Relaxed structures: SeS2

The Se and S atoms of SeS2 were arranged in different patterns on the sites that they share. All patterns used one cell of 6 atoms, and the atoms and the lattice relaxed.

SeS2 (C2), C2 order with 67% unlike pairs, relaxed in PBE+D3(BJ) (VASP):
{"group": "C2", "cell": {"a": 7.57, "b": 4.03, "c": 4.661, "beta": 90.59}, "sites": [["S", "4c", 0.0984, 0.1167, 0.6553], ["Se", "2a", 0, 0.7666, 0]]}

SeS2 (C2), P1 order with 67% unlike pairs, relaxed in PBE+D3(BJ) (VASP):
{"group": "C2", "cell": {"a": 7.574, "b": 4.029, "c": 4.66, "beta": 90.6}, "sites": [["S", "4c", 0.0984, 0.1167, 0.1553], ["Se", "2b", 0, 0.7666, 0.5]]}

SeS2 (C2), C2 order with 33% unlike pairs, relaxed in PBE+D3(BJ) (VASP):
{"group": "C2", "cell": {"a": 7.142, "b": 4.296, "c": 9.291, "beta": 90.78}, "sites": [["S", "4c", 0.003, 0.2063, 0.2624], ["S", "4c", 0.1012, 0.9054, 0.4203], ["Se", "4c", 0.1203, 0.8883, 0.9098]]}

SeS2 (C2), P1 order with 33% unlike pairs, relaxed in PBE+D3(BJ) (VASP):
{"group": "C2", "cell": {"a": 7.142, "b": 4.296, "c": 9.291, "beta": 90.78}, "sites": [["S", "4c", 0.003, 0.2064, 0.7624], ["S", "4c", 0.1012, 0.9054, 0.9203], ["Se", "4c", 0.1203, 0.8883, 0.4098]]}
